Tetragonal TiRuRhAl from first principles

The starting structure is that of RuAl (Pm-3m), with half of the Ru replaced by Rh and half of the Al replaced by Ti in one ordered arrangement.

How was it computed?
r2SCAN: meta-GGA DFT (VASP), gave the structure
PBEsol: plane-wave DFT (VASP), relaxed for itself

Computing times, on virtual CPUs of a shared Intel Xeon server
Method | k-points | One run
r2SCAN (VASP) | 13×13×7 | 5.1 min on 1 CPU
PBEsol (VASP) | 13×13×7 | 47 s on 1 CPU
OFR2 (VASP) | 13×13×7 | 94 s on 1 CPU
TPSS (VASP) | 13×13×7 | 3.6 min on 1 CPU
HSE06 (VASP) | 12×12×6 | 11 min on 16 CPUs
One run is the wall time to compute the 4-atom cell from scratch, at fixed geometry with those k-points, plus any analysis of its bands, orbitals and charges, which differs between methods. HSE06 (VASP) takes its exact exchange from every second k-point along each axis.

The thermal expansion is from quasi-harmonic theory to first order, for the perfect crystal. Against 74 measured crystals, r2SCAN's mean coefficient was typically 10% off, and one time in ten 30% or more. PBEsol's was no worse, at 9% and 21%. The phonons were computed in supercells, with k-meshes of their own. The learned potential's expansion is only a rough guide: typically 10% off PBEsol's, and at times a third or more. Against 8 measured crystals, r2SCAN and PBEsol were typically about a fifth too low across the c axis, and a tenth off along it. The c axis is each cell's own axis of highest symmetry.

Where are the atoms?
The crystal is tetragonal (P4mm). Its primitive cell in JSON:
{"lattice_angstrom": [[3.051, 0.0, 0.0], [0.0, 3.051, 0.0], [0.0, 0.0, 5.9883]], "species": ["Al", "Ti", "Ru", "Rh"], "fractional": [[0.0, 0.0, 0.9973], [0.0, 0.0, 0.5075], [0.5, 0.5, 0.7493], [0.5, 0.5, 0.2459]]}

What does the calculation predict?
Property | Method and value
Formation energy (eV/atom) | r2SCAN gives −0.996, PBEsol gives −0.903
Volume per atom (Å³) | r2SCAN gives 13.94, PBEsol gives 13.72
Mean linear thermal expansion coefficient at 300 K (10⁻⁶/K) | r2SCAN gives 7.03, PBEsol gives 7.26
Thermal expansion coefficient across the c axis at 300 K (10⁻⁶/K) | r2SCAN gives 6.84, PBEsol gives 6.99

It has no band gap in r2SCAN. It has none in HSE06 either.

What is known of its stability?
At 0 K, r2SCAN finds no imaginary vibration at the zone centre.